Relaxed structures: RuNi4

Films of RuNi4 with (110) faces were cut to different thicknesses. Each has the bulk's composition, and bare surfaces. Indices refer to the conventional cell of the ordered crystal (I4/m). On the cubic axes of the simpler crystal in which Ni and Ru aren't told apart, (110) is of the type {210}. The in-plane lattice was held at the bulk's, and all atoms relaxed.

The (110) surface of RuNi4 (I4/m), 4.0 Å film, relaxed in r2SCAN:
5
Lattice="3.51 0 0 -1.755 3.9658 0 0 0 16.1897" pbc="T T F"
Ni 0 0.734 6.596
Ni 1.755 2.36 7.36
Ru 1.755 0 8.095
Ni 0 1.606 8.83
Ni 1.755 3.231 9.593

The (110) surface of RuNi4 (I4/m), 4.0 Å film, relaxed in PBEsol:
5
Lattice="3.5007 0 0 -1.7504 3.9546 0 0 0 16.1897" pbc="T T F"
Ni 0 0.739 6.603
Ni 1.75 2.354 7.359
Ru 1.75 0 8.095
Ni 0 1.601 8.83
Ni 1.75 3.216 9.587

The (110) surface of RuNi4 (I4/m), 4.0 Å film, relaxed in r2SCAN+rVV10:
5
Lattice="3.4992 0 0 -1.7496 3.953 0 0 0 16.1897" pbc="T T F"
Ni 0 0.738 6.595
Ni 1.75 2.355 7.357
Ru 1.75 0 8.095
Ni 0 1.598 8.833
Ni 1.75 3.215 9.595

The (110) surface of RuNi4 (I4/m), 7.9 Å film, relaxed in r2SCAN:
10
Lattice="3.51 0 0 -1.755 3.9658 0 0 0 20.1444" pbc="T T F"
Ni 0 0.802 6.636
Ni 1.755 2.388 7.398
Ru 0 3.955 8.039
Ni 0 1.61 8.917
Ni 1.755 3.193 9.726
Ni 1.755 0.772 10.418
Ni 0 2.356 11.228
Ru 0 0.01 12.105
Ni 1.755 1.577 12.746
Ni 0 3.164 13.508

The (110) surface of RuNi4 (I4/m), 7.9 Å film, relaxed in PBEsol:
10
Lattice="3.5007 0 0 -1.7504 3.9546 0 0 0 20.1444" pbc="T T F"
Ni 0 0.798 6.643
Ni 1.75 2.378 7.402
Ru 0 3.943 8.046
Ni 0 1.603 8.917
Ni 1.75 3.186 9.722
Ni 1.75 0.768 10.423
Ni 0 2.352 11.227
Ru 0 0.011 12.099
Ni 1.75 1.577 12.742
Ni 0 3.156 13.502

The (110) surface of RuNi4 (I4/m), 7.9 Å film, relaxed in r2SCAN+rVV10:
10
Lattice="3.4992 0 0 -1.7496 3.953 0 0 0 20.1444" pbc="T T F"
Ni 0 0.805 6.638
Ni 1.75 2.382 7.401
Ru 0 3.944 8.044
Ni 0 1.605 8.92
Ni 1.75 3.182 9.726
Ni 1.75 0.771 10.418
Ni 0 2.348 11.225
Ru 0 0.009 12.101
Ni 1.75 1.571 12.743
Ni 0 3.148 13.507

The (110) surface of RuNi4 (I4/m), 11.9 Å film, relaxed in r2SCAN:
15
Lattice="3.51 0 0 -1.755 3.9658 0 0 0 24.099" pbc="T T F"
Ni 0 0.792 6.632
Ni 1.755 2.383 7.387
Ru 0 3.952 8.033
Ni 0 1.615 8.919
Ni 1.755 3.196 9.703
Ni 1.755 0.795 10.437
Ni 0 2.378 11.267
Ru 0 0 12.049
Ni 1.755 1.588 12.832
Ni 0 3.171 13.662
Ni 0 0.77 14.396
Ni 1.755 2.351 15.18
Ru 1.755 0.014 16.066
Ni 0 1.583 16.712
Ni 1.755 3.174 17.467

The (110) surface of RuNi4 (I4/m), 11.9 Å film, relaxed in PBEsol:
15
Lattice="3.5007 0 0 -1.7504 3.9546 0 0 0 24.099" pbc="T T F"
Ni 0 0.789 6.645
Ni 1.75 2.373 7.396
Ru 0 3.94 8.046
Ni 0 1.607 8.923
Ni 1.75 3.188 9.707
Ni 1.75 0.789 10.443
Ni 0 2.37 11.271
Ru 0 0 12.049
Ni 1.75 1.585 12.828
Ni 0 3.166 13.656
Ni 0 0.767 14.392
Ni 1.75 2.347 15.176
Ru 1.75 0.015 16.053
Ni 0 1.582 16.703
Ni 1.75 3.166 17.454

The (110) surface of RuNi4 (I4/m), 11.9 Å film, relaxed in r2SCAN+rVV10:
15
Lattice="3.4992 0 0 -1.7496 3.953 0 0 0 24.099" pbc="T T F"
Ni 0 0.795 6.639
Ni 1.75 2.377 7.395
Ru 0 3.941 8.044
Ni 0 1.609 8.927
Ni 1.75 3.185 9.709
Ni 1.75 0.793 10.442
Ni 0 2.37 11.268
Ru 0 0 12.049
Ni 1.75 1.583 12.831
Ni 0 3.16 13.657
Ni 0 0.768 14.39
Ni 1.75 2.344 15.172
Ru 1.75 0.012 16.055
Ni 0 1.577 16.704
Ni 1.75 3.158 17.46
